Relaxed structures: VSnS4

In VSnS4, one Sn atom in 4 was replaced by Al or Sb. All runs used one cell of 24 atoms, in which the atoms and the lattice relaxed.

Al substituting for Sn in VSnS4 (P2/m), 1 in 4, spin-polarized, not the ground state, relaxed in PBE+D3(BJ):
{"group": "C2/m", "cell": {"a": 10.856, "b": 6.89, "c": 13.377, "beta": 113.6}, "sites": [["Al", "2c", 0, 0, 0.5], ["S", "4i", 0.0195, 0.5, 0.8085], ["S", "4i", 0.0419, 0, 0.8344], ["S", "4i", 0.2079, 0.5, 0.6789], ["S", "4i", 0.2085, 0, 0.6639], ["S", "8j", 0.0866, 0.231, 0.4123], ["S", "8j", 0.1754, 0.2484, 0.1021], ["Sn", "2d", 0, 0.5, 0.5], ["Sn", "4i", 0.2218, 0.5, 0.9839], ["V", "8j", 0.111, 0.2213, 0.7402]]}

Sb substituting for Sn in VSnS4 (P2/m), 1 in 4, spin-polarized, not the ground state, relaxed in PBE+D3(BJ):
24
Lattice="-5.4343 -3.4424 -0.047 5.4343 -3.4424 0.047 0.0822 -3.4424 12.547" pbc="T T T"
Sn 0.003 -3.442 -0.001
Sb 0.001 0 0
S 1.455 -5.165 1.227
S 1.455 -1.72 1.227
S -1.339 -3.442 2.209
S 4.102 -3.442 2.244
V 0.05 -5.152 3.14
V 0.05 -1.733 3.14
S 1.417 -6.885 4.069
S 1.418 -3.442 4.078
S -1.389 -5.167 5.033
S 4.045 -5.16 5.08
Sn 0.053 -6.885 6.27
Sn 0.034 -3.442 6.276
S -3.963 -5.168 7.468
S 1.472 -5.159 7.515
S -1.336 -6.885 8.468
S -1.335 -3.442 8.477
V 0.028 -8.595 9.408
V 0.028 -5.175 9.408
S -4.021 -6.885 10.303
S 1.421 -6.885 10.336
S -1.372 -8.607 11.321
S -1.372 -5.163 11.321
